Computed properties of ScTi3In3 (P63/m)

The starting structure is a calculated one from the Alexandria database (agm003543509).

Method
The geometry is from r2SCAN (our DFT code, 500 eV cutoff) under symmetry constraints. Single-point runs followed with SG4 (VASP). Values from PBEsol (our DFT code) and the machine-learned potential MACE-MPA-0 follow a separate relaxation.

Computing times, on virtual CPUs of a shared AMD EPYC server
Method | k-points | One run
r2SCAN (our DFT code) | 5×5×7 | 92 s on 1 CPU
r2SCAN (VASP) | 5×5×7 | not given
PBEsol (our DFT code) | 5×5×7 | 36 s on 1 CPU
SG4 (VASP) | 5×5×7 | not given
r2SCAN+D3(BJ)-ATM (our DFT code) | 5×5×7 | 53 s on 2 CPUs
HSE06 (our DFT code) | 5×5×7 | 1.7 min on 12 CPUs
MACE-MPA-0 | n/a | under 1 s on 1 CPU
One run is the wall time to compute the 14-atom cell from scratch, at fixed geometry with those k-points, plus any analysis of its bands, orbitals and charges, which differs between methods.

SG4 is a GGA for solids, built on the semiclassical atom's expansion to fourth order. The density of states is a broadened average over interpolated bands, and can be 20% or more from the value at the Fermi level itself.

Structure
The crystal is hexagonal, P63/m (No. 176), with a = 8.257 Å, c = 4.726 Å. Its sites are Sc 2c (1/3, 2/3, 1/4); Ti 6h (0.0121, 0.2128, 1/4); In 6h (0.6280, 0.0795, 1/4).

Properties
Formation energy (eV/atom): r2SCAN gives −0.254, PBEsol gives −0.225, MACE-MPA-0 gives −0.188
Volume per atom (Å³): r2SCAN gives 19.93, PBEsol gives 19.37, MACE-MPA-0 gives 20.06
Bulk modulus (GPa): PBEsol gives 93, MACE-MPA-0 gives 82
Density of states within 0.4 eV of E_F (states/eV per atom): r2SCAN gives 0.93, PBEsol gives 1.02, SG4 gives 1.05
Shear modulus (GPa): PBEsol gives 25, MACE-MPA-0 gives 30
Debye temperature from elasticity (K): PBEsol gives 247, MACE-MPA-0 gives 268
Highest phonon at Γ (cm⁻¹): PBEsol gives 249, MACE-MPA-0 gives 183

It has no band gap in r2SCAN, and the states at the Fermi level are mainly Ti d.

Stability
At 0 K, PBEsol finds no imaginary vibration at the zone centre.